Relaxed structures: Pt3GeSi

Biaxial strain was applied to Pt3GeSi in the (001) plane. Positive strain is tensile. Indices refer to the conventional cell of the ordered crystal (Cmcm). The atoms and the rest of the lattice relaxed, so that the only stress is the imposed one.

Pt3GeSi (Cmcm), relaxed in r2SCAN (VASP):
{"group": "Cmcm", "cell": {"a": 3.266, "b": 12.305, "c": 7.721}, "sites": [["Ge", "4c", 0, 0.2426, 0.75], ["Pt", "4c", 0, 0.0335, 0.75], ["Pt", "8f", 0, 0.1547, 0.0518], ["Si", "4b", 0, 0.5, 0]]}

Pt3GeSi (Cmcm), -1% biaxial strain in the (001) plane, relaxed in r2SCAN (VASP):
{"group": "Cmcm", "cell": {"a": 3.233, "b": 12.183, "c": 7.813}, "sites": [["Ge", "4c", 0, 0.243, 0.75], ["Pt", "4c", 0, 0.0339, 0.75], ["Pt", "8f", 0, 0.1546, 0.0508], ["Si", "4b", 0, 0.5, 0]]}

Pt3GeSi (Cmcm), -1% biaxial strain in the (001) plane, relaxed in PBE (VASP):
{"group": "Cmcm", "cell": {"a": 3.25, "b": 12.274, "c": 7.891}, "sites": [["Ge", "4c", 0, 0.243, 0.75], ["Pt", "4c", 0, 0.033, 0.75], ["Pt", "8f", 0, 0.1542, 0.05], ["Si", "4b", 0, 0.5, 0]]}

Pt3GeSi (Cmcm), -2% biaxial strain in the (001) plane, relaxed in r2SCAN (VASP):
{"group": "Cmcm", "cell": {"a": 3.2, "b": 12.06, "c": 7.916}, "sites": [["Ge", "4c", 0, 0.2436, 0.75], ["Pt", "4c", 0, 0.0339, 0.75], ["Pt", "8f", 0, 0.1544, 0.0495], ["Si", "4b", 0, 0.5, 0]]}

Pt3GeSi (Cmcm), -2% biaxial strain in the (001) plane, relaxed in PBE (VASP):
{"group": "Cmcm", "cell": {"a": 3.217, "b": 12.15, "c": 7.998}, "sites": [["Ge", "4c", 0, 0.2436, 0.75], ["Pt", "4c", 0, 0.033, 0.75], ["Pt", "8f", 0, 0.154, 0.0485], ["Si", "4b", 0, 0.5, 0]]}

Pt3GeSi (Cmcm), -3% biaxial strain in the (001) plane, relaxed in r2SCAN (VASP):
{"group": "Cmcm", "cell": {"a": 3.168, "b": 11.937, "c": 8.024}, "sites": [["Ge", "4c", 0, 0.2443, 0.75], ["Pt", "4c", 0, 0.0338, 0.75], ["Pt", "8f", 0, 0.1543, 0.0482], ["Si", "4b", 0, 0.5, 0]]}

Pt3GeSi (Cmcm), -3% biaxial strain in the (001) plane, relaxed in PBE (VASP):
{"group": "Cmcm", "cell": {"a": 3.184, "b": 12.026, "c": 8.109}, "sites": [["Ge", "4c", 0, 0.2444, 0.75], ["Pt", "4c", 0, 0.0328, 0.75], ["Pt", "8f", 0, 0.1539, 0.0473], ["Si", "4b", 0, 0.5, 0]]}

Pt3GeSi (Cmcm), -3% biaxial strain in the (001) plane, other dimensions held, relaxed in r2SCAN (VASP):
{"group": "Cmcm", "cell": {"a": 3.168, "b": 11.937, "c": 7.721}, "sites": [["Ge", "4c", 0, 0.2425, 0.75], ["Pt", "4c", 0, 0.034, 0.75], ["Pt", "8f", 0, 0.1553, 0.0511], ["Si", "4b", 0, 0.5, 0]]}

Pt3GeSi (Cmcm), -3% biaxial strain in the (001) plane, other dimensions held, relaxed in PBE (VASP):
{"group": "Cmcm", "cell": {"a": 3.184, "b": 12.026, "c": 7.792}, "sites": [["Ge", "4c", 0, 0.2424, 0.75], ["Pt", "4c", 0, 0.0332, 0.75], ["Pt", "8f", 0, 0.155, 0.0505], ["Si", "4b", 0, 0.5, 0]]}
